Computed properties of CuGeNS (P63mc)

This crystal was modelled from CuCNS (P63mc) by replacing C by Ge.

Structure relaxed by r2SCAN in our DFT code. Also run on that structure: the hybrid HSE06 (VASP). Relaxed separately: PBEsol (our DFT code).

Computing times, on virtual CPUs of a shared AMD EPYC server
Method | k-points | One run
r2SCAN (our DFT code) | 10×10×3 | 59 s on 1 CPU
r2SCAN (GPAW) | 10×10×3 | not given
PBEsol (our DFT code) | 10×10×3 | 30 s on 1 CPU
HSE03 (VASP) | 6×6×2 | not given
HSE06 (VASP) | 10×10×4 | not given
One run is the wall time to compute the 8-atom cell from scratch, at fixed geometry with those k-points, plus any analysis of its bands, orbitals and charges, which differs between methods. HSE06 (VASP) takes its exact exchange from every second k-point along each axis.

A machine-learned potential finds that this structure, once disturbed, distorts and gains at least 527 meV per atom. The formation energy's elemental references include the S8 molecule. HSE06 tends to make a metal's bands too wide and its moments too large, so a GGA is often nearer to measurement. The density of states is a broadened average over interpolated bands, and can be 20% or more from the value at the Fermi level itself.

data_CuGeNS
_symmetry_space_group_name_H-M 'P63mc'
_symmetry_Int_Tables_number 186
_cell_length_a 3.84
_cell_length_b 3.84
_cell_length_c 12.685
_cell_angle_alpha 90
_cell_angle_beta 90
_cell_angle_gamma 120
loop_
_atom_site_label
_atom_site_fract_x
_atom_site_fract_y
_atom_site_fract_z
Ge1 0.3333 0.6667 0.2792
N1 0.3333 0.6667 0.1499
S1 0.3333 0.6667 0.4504
Cu1 0.3333 0.6667 0.0056

Property | Method and value
Formation energy (eV/atom) | r2SCAN gives 0.667, PBEsol gives 0.666
Volume per atom (Å³) | r2SCAN gives 20.24, PBEsol gives 19.58
Density of states at E_F (states/eV per atom) | r2SCAN gives 0.11, HSE06 gives 0.04, PBEsol gives 0.18
Highest phonon at Γ (cm⁻¹) | PBEsol gives 1050

It has no band gap in r2SCAN, and the states at the Fermi level are mainly Cu d and S p. It has none in HSE06 either. BEEF-vdW in the program VASP disagrees on the volume per atom, giving 21.71 Å³.

At 0 K, PBEsol finds it unstable, with imaginary vibration at the zone centre (down to 180i cm⁻¹). In r2SCAN it is unstable against its elements.